Relaxed structures: NaCl

The crystal structure of NaCl was changed from rocksalt to CsCl type or P-62m. The composition was held, and the atoms and the lattice relaxed within each structure's symmetry.

NaCl (Pm-3m), unstable to distortion according to a learned potential, relaxed in PBE (VASP):
{"group": "Pm-3m", "cell": {"a": 3.499}, "sites": [["Cl", "1b", 0.5, 0.5, 0.5], ["Na", "1a", 0, 0, 0]]}

NaCl (P63/mmc), relaxed in PBE (VASP):
{"group": "P6_3/mmc", "cell": {"a": 3.918, "c": 7.075}, "sites": [["Cl", "2a", 0, 0, 0], ["Na", "2d", "1/3", "2/3", 0.75]]}
